Relaxed structures: CdHgZn2Te4

In CdHgZn2Te4, one Hg atom in 4 was replaced by Ga or Sb. All runs used one cell of 32 atoms, in which the atoms and the lattice relaxed.

Ga substituting for Hg in CdHgZn2Te4 (P-4m2), 1 in 4, relaxed in r2SCAN:
{"group": "I-4m2", "cell": {"a": 8.941, "c": 25.479}, "sites": [["Cd", "2c", 0, 0.5, 0.25], ["Cd", "2d", 0, 0.5, 0.75], ["Cd", "4e", 0, 0, 0.2509], ["Ga", "2a", 0, 0, 0], ["Hg", "2b", 0, 0, 0.5], ["Hg", "4f", 0, 0.5, 0.5004], ["Te", "8i", 0, 0.2459, 0.066], ["Te", "8i", 0, 0.2492, 0.8175], ["Te", "8i", 0, 0.2497, 0.568], ["Te", "8i", 0, 0.2513, 0.3181], ["Zn", "16j", 0.2492, 0.2493, 0.8752]]}

Ga substituting for Hg in CdHgZn2Te4 (P-4m2), 1 in 4, relaxed in PBEsol:
{"group": "I-4m2", "cell": {"a": 8.868, "c": 25.212}, "sites": [["Cd", "2c", 0, 0.5, 0.25], ["Cd", "2d", 0, 0.5, 0.75], ["Cd", "4e", 0, 0, 0.2511], ["Ga", "2a", 0, 0, 0], ["Hg", "2b", 0, 0, 0.5], ["Hg", "4f", 0, 0.5, 0.5008], ["Te", "8i", 0, 0.2462, 0.0659], ["Te", "8i", 0, 0.249, 0.8173], ["Te", "8i", 0, 0.2494, 0.5681], ["Te", "8i", 0, 0.2515, 0.3181], ["Zn", "16j", 0.249, 0.2492, 0.8751]]}

Sb substituting for Hg in CdHgZn2Te4 (P-4m2), 1 in 4, relaxed in r2SCAN:
{"group": "I-4m2", "cell": {"a": 8.951, "c": 25.952}, "sites": [["Cd", "2c", 0, 0.5, 0.25], ["Cd", "2d", 0, 0.5, 0.75], ["Cd", "4e", 0, 0, 0.2476], ["Hg", "2b", 0, 0, 0.5], ["Hg", "4f", 0, 0.5, 0.5019], ["Sb", "2a", 0, 0, 0], ["Te", "8i", 0, 0.2468, 0.3155], ["Te", "8i", 0, 0.2482, 0.5682], ["Te", "8i", 0, 0.2523, 0.8179], ["Te", "8i", 0, 0.2621, 0.073], ["Zn", "16j", 0.2444, 0.2477, 0.6272]]}

Sb substituting for Hg in CdHgZn2Te4 (P-4m2), 1 in 4, relaxed in PBEsol:
{"group": "I-4m2", "cell": {"a": 8.885, "c": 25.643}, "sites": [["Cd", "2c", 0, 0.5, 0.25], ["Cd", "2d", 0, 0.5, 0.75], ["Cd", "4e", 0, 0, 0.2481], ["Hg", "2b", 0, 0, 0.5], ["Hg", "4f", 0, 0.5, 0.5023], ["Sb", "2a", 0, 0, 0], ["Te", "8i", 0, 0.2475, 0.3157], ["Te", "8i", 0, 0.2478, 0.5682], ["Te", "8i", 0, 0.2518, 0.8176], ["Te", "8i", 0, 0.2627, 0.0726], ["Zn", "16j", 0.2444, 0.2483, 0.6272]]}
